Computed properties of CdZnP2O7 (C2)

This crystal was built from MgZnP2O7 (C2; itself made from Mg2P2O7 by substitution) by replacing Mg by Cd.

PBE: plane-wave DFT (VASP), gave the structure
PET-OMat-S: machine-learned potential, relaxed for itself

The formation energy's elemental references include orthorhombic P.

{"space_group": "C2 (No. 5)", "abc_angstrom": [6.741, 8.68, 4.59], "angles": [90, 101.94, 90], "sites": [["O", "4c", 0.252, 0.3608, 0.2853], ["O", "4c", 0.1944, 0.1523, 0.7445], ["O", "2a", 0, 0.9528, 0], ["O", "4c", 0.3672, 0.0023, 0.2066], ["Cd", "2b", 0, 0.7021, 0.5], ["P", "4c", 0.288, 0.4986, 0.0895], ["Zn", "2b", 0, 0.3172, 0.5]]}

Zn has 6 O at 2.10 to 2.17 Å; Cd has 6 O at 2.23 to 2.58 Å; P has 4 O at 1.53 to 1.62 Å.

At 0 K, PBE finds no imaginary vibration at the zone centre.

Property | Method and value
Band gap (eV) | PBE gives 3.22
Formation energy (eV/atom) | PBE gives −1.936
Volume per atom (Å³) | PBE gives 11.94, PET-OMat-S gives 11.93
Mean static permittivity | PBE gives 11.6
Bulk modulus (GPa) | PET-OMat-S gives 114
Harmonic-mean electron mass (m_e) | PBE gives 0.414
Harmonic-mean hole mass (m_e) | PBE gives 1.66
Mean electronic permittivity | PBE gives 3.23
Highest TO phonon at Γ (cm⁻¹) | PBE gives 1051, PET-OMat-S gives 1053

In PBE the gap is indirect; the valence edge is mainly O p; the conduction edge is mainly O s and Cd s.

Computing times, on virtual CPUs of a shared server
Method | k-points | One run
PBE (VASP) | 5×5×6 | 3.3 min on 1 CPU
PET-OMat-S | n/a | under 1 s on 1 CPU
One run is the wall time to compute the 11-atom cell from scratch, at fixed geometry with those k-points, plus any analysis of its bands, orbitals and charges, which differs between methods.